Trigonal Au2Ga2Sn from first principles

The starting structure is a calculated one from the Alexandria database (agm005827499).

We optimised the atoms and lattice with plane-wave r2SCAN in our DFT code, keeping the symmetry. For comparison we relaxed it with the hybrid HSE06 (our DFT code).

Computing times, on virtual CPUs of a shared AMD EPYC server
Method | k-points | One run
r2SCAN (our DFT code) | 10×10×5 | 44 s on 1 CPU
SCAN+rVV10 (VASP) | 10×10×5 | not given
r2SCAN+rVV10 (our DFT code) | 10×10×5 | 58 s on 2 CPUs
HSE06 (our DFT code) | 8×8×4 | 39 s on 4 CPUs
One run is the wall time to compute the 5-atom cell from scratch, at fixed geometry with those k-points, plus any analysis of its bands, orbitals and charges, which differs between methods.

The plasma energy is the unscreened one, from the bands' slopes on the Fermi surface, which was sampled on a fine grid of its own, and not on the k-mesh. It is not the plasmon's energy, which is shifted by transitions between bands. Among metals that have been measured, Drude fits to optical data mostly come within 10% of such values for simple and noble metals. They are up to about 40% lower for transition metals and their compounds, and lower still for strongly correlated ones. The mean over directions is a root mean square. Spin-orbit coupling can matter with Au: in tests on metals with 5d elements, it lowered the plasma energy by 5% typically and 17% at most. The resistivity is only the part that phonons cause in a perfect, ordered crystal, by the Boltzmann equation with harmonic phonons and no thermal expansion. In tests, half of 74 compounds measured 1.1 to 2 times r2SCAN's value, or 1.2 to 2.1 times PBEsol's, in part from their defects. A quarter measured more, carbides often several times as much, and a few about a third less than was computed. Spin-orbit coupling is left out, and can matter with Au: in tests with Ta, W, Re, Ir and Pt, leaving it out put the resistivity 4 to 36% low. The mean over directions is the inverse of the mean conductivity, and is near a polycrystal's value. HSE06 tends to make a metal's bands too wide and its moments too large, so a GGA is often nearer to measurement.

The crystal is trigonal, P-3m1 (No. 164), with a = 4.282 Å, c = 6.596 Å. Its sites are Ga 2d (2/3, 1/3, 0.360); Sn 1a (0, 0, 0); Au 2d (1/3, 2/3, 0.236).

Property | Method and value
Formation energy (eV/atom) | r2SCAN gives −0.126, HSE06 gives −0.120
Volume per atom (Å³) | r2SCAN gives 20.95, HSE06 gives 21.17
Resistivity from phonons at 300 K (mean over directions), in μΩ cm | r2SCAN gives 19.2
Drude plasma energy (mean over directions), in eV | r2SCAN gives 8.44

It has no band gap in r2SCAN. It has none in HSE06 either.

At 0 K, r2SCAN finds no imaginary vibration in a supercell of 160 atoms.